Monoclinic Pd7PtGe4Si4 from first principles

Pd7PtGe4Si4 was modelled from Pt2GeSi (Pm; itself made from PtSi by substitution) by replacing 87.5% of the Pt by Pd in an ordered pattern.

Method
The geometry is from PBEsol (420 eV cutoff) under symmetry constraints. Values from the machine-learned potential PET-OMat-S follow a separate relaxation.

Computing times, on virtual CPUs of a shared Intel Xeon (Granite Rapids) server
Method | k-points | One run
PBEsol | 5×8×3 | 4.3 min on 2 CPUs
r2SCAN | 5×8×3 | 4.7 min on 2 CPUs
PET-OMat-S | n/a | under 1 s on 1 CPU
One run is the wall time to compute the 16-atom cell from scratch, at fixed geometry with those k-points, plus any analysis of its bands, orbitals and charges, which differs between methods.

The density of states is a broadened average over interpolated bands, and can be 20% or more from the value at the Fermi level itself.

Structure
The crystal is monoclinic (Pm). Its primitive cell in fractional coordinates:
a, b, c = 5.664, 3.5, 12.298 Å; α, β, γ = 90°, 90.13°, 90°
Si 0.1829 0 0.2148
Si 0.814 0.5 0.2887
Si 0.6821 0 0.5374
Si 0.8183 0.5 0.788
Ge 0.6814 0 0.0405
Ge 0.3185 0.5 0.4618
Ge 0.3182 0.5 0.9605
Ge 0.1811 0 0.7103
Pt 0.5094 0 0.3437
Pd 0.4913 0.5 0.1603
Pd 0.9962 0 0.4021
Pd 0.0001 0.5 0.1036
Pd 0.517 0 0.8403
Pd 0.5055 0.5 0.6522
Pd 0.0005 0 0.9031
Pd 0.9835 0.5 0.5926

Properties
Property | PBEsol | PET-OMat-S
Formation energy (eV/atom) | −0.576 | −0.497
Volume per atom (Å³) | 15.24 | 15.90
Bulk modulus (GPa) | n/a | 135
Density of states within 0.4 eV of E_F (states/eV per atom) | 0.28 | n/a

It has no band gap in PBEsol.

Stability
At 0 K, PET-OMat-S finds no imaginary vibration in a supercell of 64 atoms. Its PBEsol energy of mixing from Pt2GeSi and Pd2GeSi in the Pm structure is −4 meV/atom.